Relaxed structures: C6H6

Hydrostatic pressure was applied to C6H6. The atoms and the lattice relaxed at each pressure.

C6H6 (P21/c), relaxed in LDA (Quantum ESPRESSO):
{"group": "P2_1/c", "cell": {"a": 5.348, "b": 5.336, "c": 7.42, "beta": 110.55}, "sites": [["C", "4e", 0.0796, 0.2015, 0.1255], ["C", "4e", 0.1848, 0.6783, 0.4941], ["C", "4e", 0.2646, 0.023, 0.1193], ["H", "4e", 0.1391, 0.1393, 0.7259], ["H", "4e", 0.331, 0.6806, 0.9868], ["H", "4e", 0.4751, 0.0421, 0.2127]]}

C6H6 (P21/c), at 0.5 GPa, relaxed in HSE06+D3 (VASP) (doubtful: two programs disagree under rVV10):
{"group": "P2_1/c", "cell": {"a": 5.533, "b": 5.475, "c": 7.703, "beta": 110.67}, "sites": [["C", "4e", 0.0792, 0.1983, 0.1192], ["C", "4e", 0.1777, 0.6757, 0.4945], ["C", "4e", 0.2569, 0.0225, 0.1135], ["H", "4e", 0.1385, 0.1477, 0.7128], ["H", "4e", 0.3158, 0.6872, 0.9887], ["H", "4e", 0.4577, 0.0404, 0.2014]]}

C6H6 (P21/c), at 0.5 GPa, relaxed in rVV10 (our DFT code) (doubtful: two programs disagree under rVV10):
{"group": "P2_1/c", "cell": {"a": 5.47, "b": 5.436, "c": 7.599, "beta": 110.67}, "sites": [["C", "4e", 0.0807, 0.2013, 0.1218], ["C", "4e", 0.1811, 0.6788, 0.4949], ["C", "4e", 0.2619, 0.0224, 0.1165], ["H", "4e", 0.1412, 0.1425, 0.7173], ["H", "4e", 0.3217, 0.6821, 0.9892], ["H", "4e", 0.4661, 0.0405, 0.2067]]}

C6H6 (P21/c), at 0.5 GPa, relaxed in r2SCAN+D3(BJ) (our DFT code) (doubtful: two programs disagree under rVV10):
{"group": "P2_1/c", "cell": {"a": 5.455, "b": 5.412, "c": 7.567, "beta": 110.06}, "sites": [["C", "4e", 0.0796, 0.201, 0.1209], ["C", "4e", 0.1799, 0.6788, 0.4945], ["C", "4e", 0.2596, 0.0221, 0.1151], ["H", "4e", 0.1388, 0.1434, 0.7158], ["H", "4e", 0.3196, 0.6822, 0.9883], ["H", "4e", 0.462, 0.0399, 0.204]]}

C6H6 (P21/c), at 0.5 GPa, relaxed in LDA (Quantum ESPRESSO):
{"group": "P2_1/c", "cell": {"a": 5.285, "b": 5.254, "c": 7.346, "beta": 110.09}, "sites": [["C", "4e", 0.0811, 0.204, 0.1267], ["C", "4e", 0.185, 0.6832, 0.4939], ["C", "4e", 0.2664, 0.0207, 0.1202], ["H", "4e", 0.1416, 0.1349, 0.7281], ["H", "4e", 0.3312, 0.6717, 0.9863], ["H", "4e", 0.4784, 0.0381, 0.2144]]}

C6H6 (P21/c), at 1.5 GPa, relaxed in HSE06+D3 (VASP) (doubtful: two programs disagree under rVV10):
{"group": "P2_1/c", "cell": {"a": 5.4, "b": 5.351, "c": 7.51, "beta": 110.12}, "sites": [["C", "4e", 0.0806, 0.2027, 0.1215], ["C", "4e", 0.1809, 0.6809, 0.4946], ["C", "4e", 0.2616, 0.0219, 0.1158], ["H", "4e", 0.1407, 0.14, 0.7171], ["H", "4e", 0.3215, 0.6781, 0.9885], ["H", "4e", 0.4659, 0.0396, 0.2054]]}

C6H6 (P21/c), at 1.5 GPa, relaxed in rVV10 (our DFT code) (doubtful: two programs disagree under rVV10):
{"group": "P2_1/c", "cell": {"a": 5.36, "b": 5.323, "c": 7.437, "beta": 110.03}, "sites": [["C", "4e", 0.0822, 0.2059, 0.1229], ["C", "4e", 0.1833, 0.6841, 0.495], ["C", "4e", 0.2656, 0.0218, 0.1177], ["H", "4e", 0.1436, 0.1345, 0.7196], ["H", "4e", 0.3255, 0.6727, 0.989], ["H", "4e", 0.4726, 0.0396, 0.2087]]}

C6H6 (P21/c), at 1.5 GPa, relaxed in r2SCAN+D3(BJ) (our DFT code) (doubtful: two programs disagree under rVV10):
{"group": "P2_1/c", "cell": {"a": 5.333, "b": 5.298, "c": 7.397, "beta": 109.54}, "sites": [["C", "4e", 0.0814, 0.2052, 0.1227], ["C", "4e", 0.1824, 0.6843, 0.4947], ["C", "4e", 0.2639, 0.021, 0.1172], ["H", "4e", 0.1417, 0.1361, 0.7194], ["H", "4e", 0.3241, 0.6725, 0.9884], ["H", "4e", 0.4697, 0.038, 0.2078]]}

C6H6 (P21/c), at 1.5 GPa, relaxed in LDA (Quantum ESPRESSO):
{"group": "P2_1/c", "cell": {"a": 5.193, "b": 5.163, "c": 7.209, "beta": 109.5}, "sites": [["C", "4e", 0.0823, 0.208, 0.1275], ["C", "4e", 0.1869, 0.6879, 0.4941], ["C", "4e", 0.2695, 0.0201, 0.1214], ["H", "4e", 0.1433, 0.128, 0.7301], ["H", "4e", 0.3345, 0.6634, 0.9862], ["H", "4e", 0.4838, 0.0371, 0.2167]]}
